Relaxed structures: Po

In pure Po, every Po atom was replaced by Se, Cd, Te or Hg. Each began in the structure of Po, and the atoms and the lattice relaxed within its symmetry.

Po (R-3m), relaxed in HSE06 (our DFT code):
{"group": "R-3m", "cell": {"a": 4.72, "c": 5.638}, "sites": [["Po", "3a", 0, 0, 0]]}

Se (Pm-3m), relaxed in vdW-DF2 (VASP):
{"group": "Pm-3m", "cell": {"a": 2.952}, "sites": [["Se", "1a", 0, 0, 0]]}

Se (Pm-3m), relaxed in HSE03 (our DFT code):
{"group": "Pm-3m", "cell": {"a": 2.796}, "sites": [["Se", "1a", 0, 0, 0]]}

Te (Pm-3m), relaxed in vdW-DF2 (VASP):
{"group": "Pm-3m", "cell": {"a": 3.333}, "sites": [["Te", "1a", 0, 0, 0]]}

Te (Pm-3m), relaxed in HSE03 (our DFT code):
{"group": "Pm-3m", "cell": {"a": 3.164}, "sites": [["Te", "1a", 0, 0, 0]]}

Hg (R-3m), relaxed in PBEsol (our DFT code):
{"group": "R-3m", "cell": {"a": 4.397, "c": 4.495}, "sites": [["Hg", "3a", 0, 0, 0]]}

Hg (R-3m), relaxed in r2SCAN (VASP) (doubtful: it relaxed to a cell whose proportions differ from the given one's by over 8%):
{"group": "R-3m", "cell": {"a": 4.685, "c": 4.291}, "sites": [["Hg", "3a", 0, 0, 0]]}

Hg (R-3m), relaxed in HSE06 (our DFT code):
{"group": "R-3m", "cell": {"a": 4.493, "c": 4.754}, "sites": [["Hg", "3a", 0, 0, 0]]}

Hg (R-3m), relaxed in HSE03 (our DFT code):
{"group": "R-3m", "cell": {"a": 4.495, "c": 4.776}, "sites": [["Hg", "3a", 0, 0, 0]]}

Hg (R-3m), relaxed in LDA (CP2K):
{"group": "R-3m", "cell": {"a": 4.327, "c": 4.479}, "sites": [["Hg", "3a", 0, 0, 0]]}
